Relaxed structures: HfTaNb2C4

A uniaxial stress strained HfTaNb2C4 along [0001]. Positive strain is tensile. The atoms and the rest of the lattice relaxed, so that the only stress is the imposed one.

HfTaNb2C4 (P-6m2), relaxed in PBE (VASP):
{"group": "P-6m2", "cell": {"a": 3.742, "c": 8.955}, "sites": [["C", "1c", "1/3", "2/3", 0], ["C", "1d", "1/3", "2/3", 0.5], ["C", "2g", 0, 0, 0.253], ["Hf", "1a", 0, 0, 0], ["Nb", "2h", "1/3", "2/3", 0.2548], ["Ta", "1b", 0, 0, 0.5]]}

HfTaNb2C4 (P-6m2), -0.75% uniaxial strain along [0001], relaxed in PBE (VASP):
{"group": "P-6m2", "cell": {"a": 3.748, "c": 8.888}, "sites": [["C", "1c", "1/3", "2/3", 0], ["C", "1d", "1/3", "2/3", 0.5], ["C", "2g", 0, 0, 0.253], ["Hf", "1a", 0, 0, 0], ["Nb", "2h", "1/3", "2/3", 0.2544], ["Ta", "1b", 0, 0, 0.5]]}

HfTaNb2C4 (P-6m2), -1.5% uniaxial strain along [0001], relaxed in PBE (VASP):
{"group": "P-6m2", "cell": {"a": 3.753, "c": 8.821}, "sites": [["C", "1c", "1/3", "2/3", 0], ["C", "1d", "1/3", "2/3", 0.5], ["C", "2g", 0, 0, 0.2529], ["Hf", "1a", 0, 0, 0], ["Nb", "2h", "1/3", "2/3", 0.2541], ["Ta", "1b", 0, 0, 0.5]]}

HfTaNb2C4 (P-6m2), -2.25% uniaxial strain along [0001], relaxed in PBE (VASP):
{"group": "P-6m2", "cell": {"a": 3.758, "c": 8.754}, "sites": [["C", "1c", "1/3", "2/3", 0], ["C", "1d", "1/3", "2/3", 0.5], ["C", "2g", 0, 0, 0.2528], ["Hf", "1a", 0, 0, 0], ["Nb", "2h", "1/3", "2/3", 0.2537], ["Ta", "1b", 0, 0, 0.5]]}

HfTaNb2C4 (P-6m2), -2.25% uniaxial strain along [0001], other dimensions held, relaxed in PBE (VASP):
{"group": "P-6m2", "cell": {"a": 3.742, "c": 8.754}, "sites": [["C", "1c", "1/3", "2/3", 0], ["C", "1d", "1/3", "2/3", 0.5], ["C", "2g", 0, 0, 0.2527], ["Hf", "1a", 0, 0, 0], ["Nb", "2h", "1/3", "2/3", 0.2538], ["Ta", "1b", 0, 0, 0.5]]}
